Relaxed structures: Mg3Sb2

In Mg3Sb2, one Sb atom in 12 was replaced by Ge or Sn. All runs used one cell of 30 atoms, in which the atoms and the lattice relaxed.

Ge substituting for Sb in Mg3Sb2 (P-3m1), 1 in 12, relaxed in r2SCAN (VASP):
{"group": "P31m", "cell": {"a": 7.896, "c": 14.351}, "sites": [["Ge", "1a", 0, 0, 0.6187], ["Mg", "1a", 0, 0, 0.3156], ["Mg", "1a", 0, 0, 0.811], ["Mg", "2b", "1/3", "2/3", 0.3223], ["Mg", "2b", "1/3", "2/3", 0.8141], ["Mg", "3c", 0, 0.3189, 0.6768], ["Mg", "3c", 0, 0.3321, 0.183], ["Mg", "3c", 0, 0.6669, 0.9977], ["Mg", "3c", 0, 0.7008, 0.5108], ["Sb", "1a", 0, 0, 0.1107], ["Sb", "2b", "1/3", "2/3", 0.1145], ["Sb", "2b", "1/3", "2/3", 0.6121], ["Sb", "3c", 0, 0.3315, 0.3866], ["Sb", "3c", 0, 0.3329, 0.8844]]}

Ge substituting for Sb in Mg3Sb2 (P-3m1), 1 in 12, relaxed in PBEsol (VASP):
{"group": "P31m", "cell": {"a": 7.874, "c": 14.222}, "sites": [["Ge", "1a", 0, 0, 0.615], ["Mg", "1a", 0, 0, 0.3177], ["Mg", "1a", 0, 0, 0.8102], ["Mg", "2b", "1/3", "2/3", 0.3206], ["Mg", "2b", "1/3", "2/3", 0.8139], ["Mg", "3c", 0, 0.3183, 0.6768], ["Mg", "3c", 0, 0.3324, 0.1837], ["Mg", "3c", 0, 0.6671, 0.9977], ["Mg", "3c", 0, 0.6932, 0.5098], ["Sb", "1a", 0, 0, 0.11], ["Sb", "2b", "1/3", "2/3", 0.1118], ["Sb", "2b", "1/3", "2/3", 0.6102], ["Sb", "3c", 0, 0.3328, 0.8867], ["Sb", "3c", 0, 0.3341, 0.3899]]}

Sn substituting for Sb in Mg3Sb2 (P-3m1), 1 in 12, relaxed in r2SCAN (VASP):
{"group": "P31m", "cell": {"a": 7.932, "c": 14.405}, "sites": [["Mg", "1a", 0, 0, 0.3198], ["Mg", "1a", 0, 0, 0.8132], ["Mg", "2b", "1/3", "2/3", 0.3187], ["Mg", "2b", "1/3", "2/3", 0.817], ["Mg", "3c", 0, 0.3283, 0.68], ["Mg", "3c", 0, 0.3338, 0.1827], ["Mg", "3c", 0, 0.6693, 0.9992], ["Mg", "3c", 0, 0.6696, 0.5054], ["Sb", "1a", 0, 0, 0.1149], ["Sb", "2b", "1/3", "2/3", 0.1131], ["Sb", "2b", "1/3", "2/3", 0.6147], ["Sb", "3c", 0, 0.3331, 0.8859], ["Sb", "3c", 0, 0.3345, 0.3858], ["Sn", "1a", 0, 0, 0.6081]]}

Sn substituting for Sb in Mg3Sb2 (P-3m1), 1 in 12, relaxed in PBEsol (VASP):
{"group": "P31m", "cell": {"a": 7.912, "c": 14.278}, "sites": [["Mg", "1a", 0, 0, 0.3199], ["Mg", "1a", 0, 0, 0.8127], ["Mg", "2b", "1/3", "2/3", 0.3181], ["Mg", "2b", "1/3", "2/3", 0.8167], ["Mg", "3c", 0, 0.328, 0.6803], ["Mg", "3c", 0, 0.334, 0.1831], ["Mg", "3c", 0, 0.6673, 0.505], ["Mg", "3c", 0, 0.669, 0.9992], ["Sb", "1a", 0, 0, 0.1132], ["Sb", "2b", "1/3", "2/3", 0.1108], ["Sb", "2b", "1/3", "2/3", 0.6127], ["Sb", "3c", 0, 0.3332, 0.8882], ["Sb", "3c", 0, 0.3345, 0.3884], ["Sn", "1a", 0, 0, 0.6051]]}
